Relaxed structures: In2Ge2O7

One point defect at a time was put into In2Ge2O7: O vacancy (4-fold site); In-on-Ge antisite. The perfect cell has 44 atoms. Its lattice was held, and the atoms relaxed.

A neutral O vacancy (4-fold site) in In2Ge2O7 (Fd-3m), 44-atom cell, relaxed in PBEsol (VASP):
{"group": "P-4m2", "cell": {"a": 6.906, "c": 9.766}, "sites": [["Ge", "4j", 0, 0.2507, 0.3756], ["Ge", "4k", 0.2488, 0.5, 0.1266], ["In", "4j", 0, 0.2415, 0.8801], ["In", "4k", 0.2484, 0.5, 0.6267], ["O", "1c", 0.5, 0.5, 0.5], ["O", "2e", 0, 0, 0.293], ["O", "2f", 0.5, 0.5, 0.2024], ["O", "2g", 0, 0.5, 0.0485], ["O", "2g", 0, 0.5, 0.4566], ["O", "2g", 0, 0.5, 0.7562], ["O", "4h", 0.2941, 0.2941, 0], ["O", "4i", 0.2033, 0.2033, 0.5], ["O", "8l", 0.2046, 0.2965, 0.2512]]}

A neutral In-on-Ge antisite in In2Ge2O7 (Fd-3m), 44-atom cell, spin-polarized, relaxed in PBEsol (VASP):
{"group": "P2/m", "cell": {"a": 6.906, "b": 6.906, "c": 9.766, "beta": 90.0}, "sites": [["Ge", "1a", 0, 0, 0], ["Ge", "1d", 0.5, 0, 0], ["Ge", "1h", 0.5, 0.5, 0.5], ["Ge", "4o", 0.2478, 0.2476, 0.2484], ["In", "1b", 0, 0.5, 0], ["In", "1c", 0, 0, 0.5], ["In", "1e", 0.5, 0.5, 0], ["In", "1f", 0, 0.5, 0.5], ["In", "1g", 0.5, 0, 0.5], ["In", "4o", 0.2549, 0.249, 0.7519], ["O", "2m", 0.251, 0, 0.92], ["O", "2m", 0.2595, 0, 0.6256], ["O", "2m", 0.2643, 0, 0.3215], ["O", "2n", 0.2415, 0.5, 0.1751], ["O", "2n", 0.2496, 0.5, 0.8799], ["O", "2n", 0.2697, 0.5, 0.6022], ["O", "4o", 0.0322, 0.2666, 0.3659], ["O", "4o", 0.0494, 0.2043, 0.1198], ["O", "4o", 0.4335, 0.2956, 0.3823], ["O", "4o", 0.4569, 0.2084, 0.1253]]}
